Relaxed structures from a DFT study of interstitial Zn in LiTaO3 (R3c)

They can include metastable forms and reference structures, such as a clean host or a free molecule. Learned potentials proposed many of the starting structures, and made any amorphous part.

A periodic cell (Li16O48Ta16Zn, charge +2), relaxed in r2SCAN:
81
Lattice="5.1374 -8.8982 0 -5.1374 -8.8982 0 -5.1374 -2.9661 -9.201" pbc="T T T"
Li -5.152 -11.882 -9.127
Li -0.009 -11.844 -9.124
Li -7.683 -7.424 -9.131
Li -2.57 -7.416 -9.128
Ta -7.709 -10.39 -8.685
Ta -5.169 -14.854 -8.417
Ta -2.572 -10.349 -8.415
Ta -5.107 -5.949 -8.417
O -4.143 -19.518 -7.494
O -1.64 -15.069 -7.474
O -6.812 -15.033 -7.457
O -4.526 -13.291 -7.48
O -1.538 -11.683 -7.475
O -6.708 -11.631 -7.5
O -7.123 -8.896 -7.5
O -1.905 -8.833 -7.458
O -4.13 -7.282 -7.455
O -4.172 -16.157 -7.434
O -4.198 -10.556 -7.432
O -4.469 -4.43 -7.441
Li -7.686 -13.323 -6.86
Li -2.568 -13.345 -6.853
Li -5.166 -8.889 -6.874
Li 0.012 -8.931 -6.86
Li -7.681 -10.357 -6.266
Ta -2.554 -16.302 -6.174
Ta -5.133 -11.889 -6.172
Ta -0.014 -11.864 -6.169
Ta -2.57 -7.419 -6.135
O -3.497 -17.744 -5.192
O -3.212 -14.789 -5.19
O -6.158 -13.17 -5.178
O -0.996 -13.182 -5.184
O -3.503 -12.07 -5.182
O -5.92 -10.351 -5.193
O -0.613 -10.328 -5.182
O -3.579 -8.753 -5.166
O -6.074 -7.649 -5.173
O -0.914 -7.62 -5.159
O -3.22 -5.878 -5.165
O -3.438 -3.06 -5.184
Li -0.012 -14.83 -4.553
Li -2.561 -10.398 -4.56
Li 0.012 -5.922 -4.553
Zn 2.561 -10.374 -4.125
Ta -2.569 -13.352 -3.874
Ta -5.096 -8.881 -3.836
Ta -0.045 -8.874 -3.833
Ta -2.572 -4.498 -3.833
O -1.571 -14.674 -2.889
O -4.215 -13.551 -2.889
O 0.901 -13.543 -2.902
O -1.92 -11.819 -2.895
O -4.14 -10.249 -2.903
O -1.652 -9.111 -2.882
O -4.498 -7.367 -2.884
O 0.672 -7.36 -2.908
O -1.558 -5.775 -2.883
O -1.617 -18.022 -2.806
O 0.995 -10.191 -2.804
O -1.949 -2.943 -2.806
Li -2.574 -7.413 -2.37
Li 0.006 -11.856 -2.234
Li 2.577 -7.424 -2.238
Li -0.01 -2.972 -2.243
Ta -0.051 -14.809 -1.562
Ta -2.567 -10.444 -1.565
Ta 0.047 -5.907 -1.564
Ta 2.568 -10.388 -1.378
O -1.007 -16.136 -0.572
O -0.658 -13.289 -0.575
O -3.577 -11.724 -0.573
O -0.942 -10.602 -0.57
O -3.251 -8.866 -0.646
O -0.975 -7.282 -0.644
O -3.487 -6.104 -0.64
O 1.66 -6.138 -0.569
O -0.623 -4.411 -0.574
O 1.571 -11.73 -0.506
O 1.903 -8.852 -0.504
O -0.914 -1.674 -0.497

A periodic cell (Li16O48Ta16Zn, charge +2), relaxed in r2SCAN:
81
Lattice="5.1374 -8.8982 0 -5.1374 -8.8982 0 -5.1374 -2.9661 -9.201" pbc="T T T"
Li -5.093 -11.861 -9.144
Li -2.511 -16.312 -8.711
Ta -5.065 -14.846 -8.484
Ta -7.659 -10.362 -8.484
Ta -2.509 -10.375 -8.507
Ta -5.1 -5.943 -8.48
O -4.424 -13.295 -7.556
O -4.079 -7.272 -7.56
O -4.176 -19.472 -7.546
O -4.061 -16.142 -7.479
O -6.714 -15.051 -7.54
O -1.586 -15.056 -7.485
O -6.642 -11.68 -7.541
O -1.519 -11.708 -7.538
O -4.154 -10.578 -7.535
O -1.849 -8.855 -7.537
O -7.025 -8.843 -7.487
O -4.452 -4.404 -7.547
Li -7.641 -13.343 -7.09
Li -5.066 -17.789 -6.892
Li -2.519 -13.352 -6.901
Li -5.096 -8.897 -6.903
Ta -5.055 -11.843 -6.22
Ta 0.031 -11.848 -6.231
Ta -2.505 -7.466 -6.233
Ta -2.524 -16.316 -6.095
O -6.064 -13.206 -5.27
O -3.199 -5.906 -5.281
O -3.436 -3.145 -5.261
O -3.515 -17.652 -5.18
O -3.168 -14.781 -5.178
O -0.942 -13.175 -5.227
O -3.432 -12.071 -5.225
O -5.713 -10.344 -5.223
O -0.593 -10.327 -5.233
O -3.521 -8.744 -5.233
O -5.998 -7.607 -5.181
O -0.882 -7.629 -5.221
Li -5.077 -14.836 -4.589
Li -7.633 -10.382 -4.586
Li -2.523 -10.381 -4.581
Li -5.099 -5.928 -4.58
Ta -2.537 -4.493 -4.108
Ta -2.47 -13.319 -3.902
Ta -5.08 -8.876 -3.902
Ta 0.027 -8.916 -3.898
O -1.586 -18.038 -2.927
O -1.481 -14.649 -2.928
O 1.052 -13.567 -2.916
O -4.151 -13.508 -2.911
O -1.863 -11.799 -2.92
O -4.09 -10.244 -2.929
O 1.038 -10.231 -2.909
O -1.617 -9.102 -2.925
O -4.423 -7.381 -2.909
O 0.678 -7.355 -2.94
O -1.522 -5.708 -2.927
O -1.882 -2.979 -2.929
Zn -5.107 -11.853 -2.377
Li -2.499 -16.297 -2.323
Li 0.057 -11.897 -2.313
Li -2.512 -7.405 -2.315
Ta 0.054 -14.833 -1.591
Ta -2.47 -10.358 -1.564
Ta 2.577 -10.351 -1.598
Ta 0.058 -5.992 -1.602
Li -2.517 -4.447 -1.569
O -0.678 -4.41 -0.661
O -0.88 -1.711 -0.655
O -0.941 -16.157 -0.633
O -0.575 -13.293 -0.638
O 1.681 -11.789 -0.637
O -3.536 -11.695 -0.648
O -0.85 -10.582 -0.609
O 1.959 -8.851 -0.624
O -3.154 -8.832 -0.628
O -0.95 -7.256 -0.623
O 1.702 -6.135 -0.635
O -3.39 -6.043 -0.63
Li -2.511 -13.328 -0.035
Li -5.078 -8.914 -0.028

A periodic cell (Li38O114Ta38Zn, charge +2), relaxed in r2SCAN:
191
Lattice="7.706 10.3812 4.6005 12.8434 -1.483 -4.6005 -5.1374 11.8642 -4.6005" pbc="T T T"
O 8.35 8.881 -7.524
O 6.141 10.525 -7.529
O 8.625 11.629 -7.533
Zn 10.263 8.908 -6.971
Li 5.134 8.876 -6.905
Li 7.706 13.351 -6.871
Ta 10.283 5.875 -6.193
Li 7.702 7.413 -6.17
Ta 2.595 10.384 -6.199
Ta 7.66 10.417 -6.19
Ta 10.267 14.825 -6.174
O 9.543 7.453 -5.259
O 11.818 9.053 -5.264
O 9.353 10.157 -5.266
O 12.194 3.029 -5.233
O 9.278 4.602 -5.221
O 11.914 5.741 -5.226
O 6.835 5.819 -5.236
O 4.508 7.465 -5.234
O 6.769 8.975 -5.238
O 1.582 9.061 -5.224
O -0.916 10.177 -5.225
O 4.244 10.168 -5.238
O 1.928 11.906 -5.227
O 7.043 11.902 -5.213
O 12.2 11.906 -5.225
O 4.13 13.507 -5.227
O 9.259 13.495 -5.232
O 6.787 14.619 -5.22
O 11.917 14.613 -5.223
O 9.635 16.358 -5.217
O 11.853 17.961 -5.222
Li 10.277 2.961 -4.555
Li 2.588 7.408 -4.571
Li 12.851 7.427 -4.592
Li -5.126 11.875 -4.592
Li -0.005 11.865 -4.584
Li 5.128 11.868 -4.558
Li 10.274 11.852 -4.587
Li 7.71 16.314 -4.569
Li 12.819 16.299 -4.575
Li 7.704 7.412 -4.121
Ta 15.396 17.75 -4.09
Ta 10.274 0.011 -3.895
Ta 12.846 4.45 -3.875
Ta 7.699 4.453 -3.873
Ta 0.05 8.9 -3.905
Ta 5.141 8.891 -3.883
Ta 10.265 8.896 -3.872
Ta 2.566 13.323 -3.908
Ta 12.841 13.349 -3.88
Ta -2.582 13.385 -3.917
Ta 7.715 13.361 -3.864
Ta 10.274 17.802 -3.89
O 8.634 -0.203 -2.923
O 5.779 1.539 -2.932
O 10.919 1.528 -2.923
O 3.571 3.128 -2.922
O 8.705 3.143 -2.922
O 13.844 3.124 -2.925
O 11.194 4.239 -2.926
O 6.051 4.255 -2.932
O 3.217 5.985 -2.925
O 8.338 5.986 -2.896
O 13.489 5.98 -2.927
O 1.007 7.578 -2.923
O 6.154 7.59 -2.892
O 11.272 7.571 -2.942
O -1.647 8.73 -2.929
O 3.506 8.685 -2.931
O 8.632 8.68 -2.9
O 13.76 8.692 -2.941
O 0.649 10.433 -2.924
O 5.79 10.431 -2.938
O 10.91 10.423 -2.941
O 16.055 10.431 -2.92
O -1.583 12.007 -2.941
O 3.57 12.022 -2.927
O 8.71 12.021 -2.929
O 13.852 12.025 -2.926
O 0.907 13.136 -2.933
O 6.062 13.143 -2.923
O 11.201 13.139 -2.924
O 16.339 13.145 -2.928
O -1.927 14.872 -2.921
O 3.22 14.867 -2.937
O 8.365 14.881 -2.919
O 13.499 14.879 -2.926
O 0.998 16.454 -2.932
O 6.159 16.469 -2.92
O 11.307 16.489 -2.928
O 16.395 16.529 -2.921
O 3.499 17.575 -2.932
O 8.639 17.591 -2.92
O 13.842 17.59 -2.914
O 10.925 19.332 -2.933
Li 7.704 1.49 -2.278
Li 0.006 5.935 -2.273
Li 5.14 5.94 -2.274
Li 10.27 5.927 -2.28
Li 15.405 5.923 -2.269
Li 2.583 10.37 -2.27
Li 7.706 10.382 -2.278
Li 12.842 10.381 -2.339
Li -0.007 14.828 -2.269
Li 5.153 14.827 -2.278
Li 10.288 14.835 -2.268
Li 15.408 14.826 -2.304
Li 7.718 19.281 -2.281
Ta -0.017 2.98 -1.589
Ta 5.136 2.969 -1.587
Ta 10.282 2.97 -1.577
Ta 2.576 7.41 -1.574
Ta 12.845 7.414 -1.587
Ta 17.956 7.424 -1.609
Ta 0.04 11.883 -1.581
Ta 5.146 11.858 -1.588
Ta 10.273 11.87 -1.577
Ta 15.41 11.877 -1.584
Ta 2.581 16.254 -1.631
Ta 7.72 16.319 -1.574
Ta 12.838 16.305 -1.587
Ta 5.17 20.785 -1.62
Ta 7.706 7.412 -1.495
O 1.888 17.827 -0.683
O 4.156 19.416 -0.67
O 1.664 20.579 -0.668
O 1.929 0.037 -0.624
O 4.129 1.644 -0.625
O 1.642 2.766 -0.621
O 6.783 2.753 -0.629
O 4.491 4.497 -0.625
O 9.641 4.5 -0.623
O 1.561 6.099 -0.623
O 6.711 6.076 -0.593
O 11.844 6.092 -0.63
O 4.22 7.202 -0.62
O 9.366 7.223 -0.595
O 14.495 7.205 -0.631
O 7.049 8.948 -0.595
O 12.208 8.945 -0.629
O 17.339 8.948 -0.627
O 1.935 8.957 -0.635
O 4.136 10.547 -0.624
O 9.267 10.548 -0.625
O 19.549 10.548 -0.621
O 14.422 10.551 -0.617
O 1.655 11.669 -0.616
O 6.787 11.662 -0.626
O 11.922 11.654 -0.629
O 17.061 11.66 -0.621
O 4.499 13.4 -0.629
O 9.639 13.402 -0.626
O 14.77 13.422 -0.635
O 1.567 14.981 -0.631
O 6.71 14.998 -0.619
O 11.866 14.991 -0.616
O 4.211 16.11 -0.629
O 9.372 16.108 -0.628
O 7.076 17.849 -0.618
Li 7.714 4.435 0.019
Li 2.566 4.462 0.029
Li 5.131 8.897 0.029
Li 10.286 8.911 0.022
Li 15.414 8.897 0.026
Li 12.845 13.338 0.029
Li 2.577 13.352 0.045
Li 7.714 13.352 0.026
Li 5.155 17.788 0.006
Ta 5.121 5.918 0.729
Ta 10.295 5.924 0.725
Ta 2.573 10.383 0.72
Ta 7.707 10.4 0.727
Ta 12.864 10.384 0.701
Ta 5.131 14.819 0.695
Ta 10.275 14.833 0.725
O 3.479 5.718 1.683
O 5.772 7.46 1.672
O 10.937 7.463 1.67
O 3.569 9.051 1.674
O 8.719 9.07 1.668
O 13.859 9.064 1.677
O 6.053 10.186 1.673
O 11.204 10.177 1.667
O 8.352 11.928 1.68
O 6.139 13.517 1.678
O 8.629 14.631 1.677
O 5.773 16.384 1.658
Li 7.712 7.413 2.224
Li 5.134 11.869 2.329
Li 10.276 11.87 2.313

A periodic cell (Li16O48Ta16Zn, charge +2), relaxed in HSE06:
81
Lattice="5.1374 -8.8982 0 -5.1374 -8.8982 0 -5.1374 -2.9661 -9.201" pbc="T T T"
Li -5.093 -11.864 -9.154
Li -2.511 -16.313 -8.719
Ta -5.067 -14.847 -8.481
Ta -7.657 -10.363 -8.483
Ta -2.511 -10.38 -8.511
Ta -5.1 -5.941 -8.476
O -4.442 -13.298 -7.554
O -4.076 -7.254 -7.554
O -4.162 -19.485 -7.542
O -4.062 -16.127 -7.478
O -6.704 -15.061 -7.538
O -1.573 -15.064 -7.486
O -6.64 -11.665 -7.537
O -1.517 -11.692 -7.534
O -4.141 -10.589 -7.535
O -1.867 -8.863 -7.537
O -7.04 -8.846 -7.486
O -4.468 -4.409 -7.544
Li -7.641 -13.344 -7.1
Li -5.068 -17.792 -6.903
Li -2.521 -13.354 -6.912
Li -5.096 -8.9 -6.915
Ta -5.056 -11.844 -6.216
Ta 0.03 -11.848 -6.232
Ta -2.5 -7.47 -6.235
Ta -2.529 -16.314 -6.105
O -6.068 -13.189 -5.266
O -3.182 -5.908 -5.277
O -3.449 -3.158 -5.258
O -3.516 -17.635 -5.178
O -3.149 -14.787 -5.178
O -0.945 -13.159 -5.223
O -3.444 -12.08 -5.225
O -5.697 -10.347 -5.221
O -0.576 -10.333 -5.231
O -3.523 -8.725 -5.23
O -6.011 -7.619 -5.181
O -0.893 -7.638 -5.22
Li -5.075 -14.836 -4.599
Li -7.633 -10.384 -4.595
Li -2.524 -10.382 -4.591
Li -5.099 -5.931 -4.59
Ta -2.529 -4.49 -4.101
Ta -2.477 -13.318 -3.9
Ta -5.081 -8.882 -3.897
Ta 0.025 -8.916 -3.9
O -1.578 -18.047 -2.924
O -1.478 -14.632 -2.924
O 1.067 -13.575 -2.914
O -4.144 -13.516 -2.909
O -1.878 -11.803 -2.919
O -4.089 -10.237 -2.923
O 1.04 -10.211 -2.906
O -1.604 -9.113 -2.924
O -4.443 -7.386 -2.908
O 0.66 -7.357 -2.936
O -1.524 -5.694 -2.921
O -1.892 -2.978 -2.918
Zn -5.106 -11.857 -2.369
Li -2.501 -16.297 -2.33
Li 0.059 -11.898 -2.323
Li -2.516 -7.408 -2.325
Ta 0.057 -14.831 -1.588
Ta -2.471 -10.36 -1.565
Ta 2.58 -10.355 -1.593
Ta 0.052 -5.983 -1.602
Li -2.516 -4.448 -1.578
O -0.659 -4.406 -0.654
O -0.886 -1.722 -0.652
O -0.941 -16.139 -0.628
O -0.559 -13.296 -0.635
O 1.676 -11.771 -0.631
O -3.539 -11.68 -0.644
O -0.863 -10.593 -0.607
O 1.976 -8.858 -0.623
O -3.136 -8.837 -0.625
O -0.95 -7.239 -0.621
O -3.399 -6.054 -0.625
O 1.687 -6.146 -0.632
Li -2.512 -13.33 -0.045
Li -5.076 -8.915 -0.037

A periodic cell (Li16O48Ta16Zn, charge +1, net moment 1 μB), relaxed in HSE06:
81
Lattice="5.1374 -8.8982 0 -5.1374 -8.8982 0 -5.1374 -2.9661 -9.201" pbc="T T T"
Li -5.091 -11.853 -9.156
Li -2.485 -16.3 -8.729
Ta -5.071 -14.847 -8.485
Ta -7.645 -10.362 -8.491
Ta -2.528 -10.337 -8.545
Ta -5.107 -5.954 -8.484
O -4.441 -13.302 -7.551
O -1.501 -11.702 -7.55
O -4.079 -7.262 -7.56
O -4.457 -4.404 -7.559
O -4.152 -19.475 -7.547
O -4.059 -16.128 -7.481
O -6.703 -15.053 -7.536
O -1.579 -15.051 -7.471
O -6.638 -11.668 -7.536
O -4.144 -10.593 -7.531
O -1.845 -8.859 -7.512
O -7.032 -8.84 -7.488
Li -7.659 -13.338 -7.076
Li -5.068 -17.803 -6.885
Li -2.51 -13.333 -6.926
Li -5.09 -8.902 -6.921
Ta 0.008 -11.848 -6.26
Ta -5.051 -11.842 -6.219
Ta -2.497 -7.477 -6.238
Ta -2.525 -16.314 -6.106
O -6.065 -13.188 -5.27
O -3.182 -5.919 -5.271
O -3.451 -3.164 -5.28
O -3.511 -17.647 -5.194
O -3.158 -14.793 -5.173
O -0.951 -13.167 -5.224
O -3.44 -12.08 -5.226
O -5.7 -10.348 -5.22
O -0.581 -10.336 -5.249
O -3.53 -8.73 -5.229
O -6.011 -7.617 -5.18
O -0.888 -7.636 -5.224
Li -5.087 -14.843 -4.583
Li -7.645 -10.407 -4.596
Li -2.508 -10.378 -4.602
Li -5.096 -5.927 -4.594
Ta -2.541 -4.49 -4.114
Ta -2.468 -13.326 -3.904
Ta -5.087 -8.88 -3.896
Ta 0.044 -8.919 -3.906
O 0.658 -7.372 -2.964
O -1.581 -18.031 -2.923
O -1.483 -14.639 -2.922
O 1.052 -13.569 -2.916
O -4.145 -13.515 -2.915
O -1.879 -11.81 -2.918
O -4.1 -10.24 -2.921
O 1.045 -10.231 -2.903
O -1.603 -9.12 -2.926
O -4.434 -7.386 -2.912
O -1.542 -5.678 -2.923
O -1.887 -2.967 -2.928
Li -2.539 -16.283 -2.304
Zn -5.114 -11.869 -2.333
Li 0.064 -11.898 -2.336
Li -2.498 -7.409 -2.332
Ta 0.064 -14.832 -1.592
Ta -2.469 -10.354 -1.571
Ta 2.582 -10.355 -1.596
Ta 0.04 -5.993 -1.633
Li -2.498 -4.444 -1.584
O -0.882 -1.699 -0.654
O -0.913 -16.144 -0.625
O -0.562 -13.3 -0.632
O 1.678 -11.776 -0.629
O -3.53 -11.679 -0.645
O -0.861 -10.593 -0.608
O 1.97 -8.874 -0.616
O -3.136 -8.834 -0.629
O -0.946 -7.247 -0.605
O 1.732 -6.167 -0.619
O -3.39 -6.046 -0.632
O -0.674 -4.348 -0.641
Li -2.533 -13.349 -0.049
Li -5.083 -8.918 -0.009

A periodic cell (Li16O48Ta16Zn, charge +2), relaxed in DD-RSH-CAM:
81
Lattice="5.1374 -8.8982 0 -5.1374 -8.8982 0 -5.1374 -2.9661 -9.201" pbc="T T T"
Li -5.092 -11.866 -9.163
Li -2.511 -16.313 -8.723
Ta -5.07 -14.846 -8.486
Ta -7.657 -10.365 -8.485
Ta -2.511 -10.378 -8.511
Ta -5.098 -5.939 -8.475
O -4.459 -13.302 -7.552
O -4.071 -7.237 -7.552
O -4.15 -19.499 -7.537
O -4.052 -16.112 -7.478
O -6.694 -15.075 -7.535
O -1.568 -15.078 -7.489
O -6.633 -11.653 -7.537
O -1.507 -11.673 -7.529
O -4.132 -10.604 -7.532
O -1.887 -8.862 -7.529
O -7.055 -8.846 -7.489
O -4.483 -4.409 -7.542
Li -7.641 -13.346 -7.108
Li -5.068 -17.793 -6.914
Li -2.522 -13.353 -6.922
Li -5.096 -8.9 -6.924
Ta -5.056 -11.843 -6.219
Ta 0.032 -11.849 -6.227
Ta -2.505 -7.467 -6.231
Ta -2.525 -16.316 -6.101
O -6.073 -13.172 -5.257
O -3.16 -5.909 -5.268
O -3.524 -17.618 -5.176
O -3.132 -14.788 -5.176
O -0.953 -13.143 -5.221
O -3.455 -12.094 -5.221
O -5.682 -10.351 -5.219
O -0.558 -10.333 -5.227
O -3.53 -8.71 -5.226
O -0.902 -7.652 -5.218
O -6.021 -7.635 -5.178
O -3.457 -3.172 -5.25
Li -5.073 -14.836 -4.607
Li -7.633 -10.383 -4.604
Li -2.525 -10.383 -4.599
Li -5.1 -5.933 -4.598
Ta -2.531 -4.491 -4.101
Ta -2.476 -13.319 -3.9
Ta -5.085 -8.88 -3.9
Ta 0.029 -8.915 -3.899
O -1.567 -18.062 -2.923
O -1.472 -14.615 -2.923
O 1.08 -13.585 -2.904
O -4.14 -13.52 -2.906
O -1.895 -11.806 -2.918
O -4.091 -10.229 -2.923
O 1.049 -10.196 -2.902
O -1.593 -9.126 -2.923
O -4.461 -7.39 -2.904
O 0.643 -7.357 -2.935
O -1.519 -5.677 -2.912
O -1.895 -2.986 -2.909
Zn -5.103 -11.856 -2.351
Li -2.5 -16.296 -2.338
Li 0.058 -11.897 -2.332
Li -2.519 -7.41 -2.334
Ta 0.055 -14.83 -1.593
Ta -2.472 -10.36 -1.57
Ta 2.583 -10.357 -1.598
Ta 0.054 -5.987 -1.602
Li -2.517 -4.448 -1.582
O -0.642 -4.403 -0.662
O -0.891 -1.735 -0.656
O -0.947 -16.121 -0.623
O -0.544 -13.299 -0.633
O 1.669 -11.757 -0.632
O -3.55 -11.667 -0.65
O -0.878 -10.607 -0.605
O 1.998 -8.863 -0.617
O -3.12 -8.84 -0.624
O -0.957 -7.223 -0.617
O 1.677 -6.159 -0.63
O -3.41 -6.067 -0.626
Li -2.514 -13.33 -0.054
Li -5.075 -8.914 -0.046

A periodic cell (Li16O48Ta16Zn, charge +1, net moment 1 μB), relaxed in DD-RSH-CAM:
81
Lattice="5.1374 -8.8982 0 -5.1374 -8.8982 0 -5.1374 -2.9661 -9.201" pbc="T T T"
Li -5.091 -11.853 -9.164
Li -2.485 -16.297 -8.732
Ta -5.072 -14.848 -8.487
Ta -7.641 -10.361 -8.493
Ta -2.527 -10.333 -8.545
Ta -5.11 -5.957 -8.484
O -4.071 -7.245 -7.555
O -4.475 -4.405 -7.557
O -4.139 -19.491 -7.544
O -4.051 -16.112 -7.481
O -6.694 -15.067 -7.532
O -1.572 -15.064 -7.468
O -4.459 -13.306 -7.55
O -6.632 -11.653 -7.533
O -1.493 -11.683 -7.544
O -4.13 -10.609 -7.525
O -1.863 -8.859 -7.503
O -7.047 -8.837 -7.49
Li -7.66 -13.336 -7.088
Li -5.067 -17.805 -6.896
Li -2.51 -13.33 -6.935
Li -5.089 -8.903 -6.931
Ta 0.01 -11.849 -6.26
Ta -5.052 -11.842 -6.22
Ta -2.499 -7.474 -6.234
Ta -2.524 -16.315 -6.105
O -6.075 -13.172 -5.266
O -3.168 -5.916 -5.273
O -3.463 -3.178 -5.273
O -3.519 -17.634 -5.198
O -3.141 -14.796 -5.17
O -0.96 -13.148 -5.224
O -3.453 -12.094 -5.223
O -5.683 -10.351 -5.218
O -0.564 -10.338 -5.247
O -3.535 -8.713 -5.224
O -0.901 -7.652 -5.222
O -6.023 -7.633 -5.175
Li -5.087 -14.845 -4.59
Li -7.645 -10.408 -4.606
Li -2.508 -10.379 -4.611
Li -5.099 -5.927 -4.604
Ta -2.541 -4.49 -4.111
Ta -2.473 -13.325 -3.903
Ta -5.089 -8.883 -3.895
Ta 0.05 -8.918 -3.903
O 0.659 -7.388 -2.978
O -1.571 -18.047 -2.922
O -1.475 -14.619 -2.92
O 1.063 -13.579 -2.909
O -4.141 -13.52 -2.915
O -1.896 -11.811 -2.917
O -4.1 -10.233 -2.918
O 1.054 -10.218 -2.902
O -1.591 -9.136 -2.927
O -4.452 -7.39 -2.91
O -1.552 -5.66 -2.931
O -1.895 -2.972 -2.922
Li -2.535 -16.279 -2.309
Zn -5.114 -11.872 -2.315
Li 0.063 -11.897 -2.346
Li -2.498 -7.41 -2.342
Ta 0.064 -14.832 -1.592
Ta -2.472 -10.355 -1.573
Ta 2.586 -10.356 -1.597
Ta 0.035 -5.994 -1.633
Li -2.497 -4.443 -1.588
O -0.889 -1.708 -0.655
O -0.913 -16.128 -0.619
O -0.546 -13.303 -0.63
O 1.67 -11.76 -0.63
O -3.541 -11.665 -0.649
O -0.875 -10.607 -0.606
O 1.99 -8.877 -0.612
O -3.119 -8.839 -0.628
O -0.957 -7.237 -0.599
O 1.744 -6.188 -0.601
O -3.4 -6.058 -0.631
O -0.668 -4.324 -0.638
Li -2.534 -13.35 -0.058
Li -5.081 -8.918 -0.015
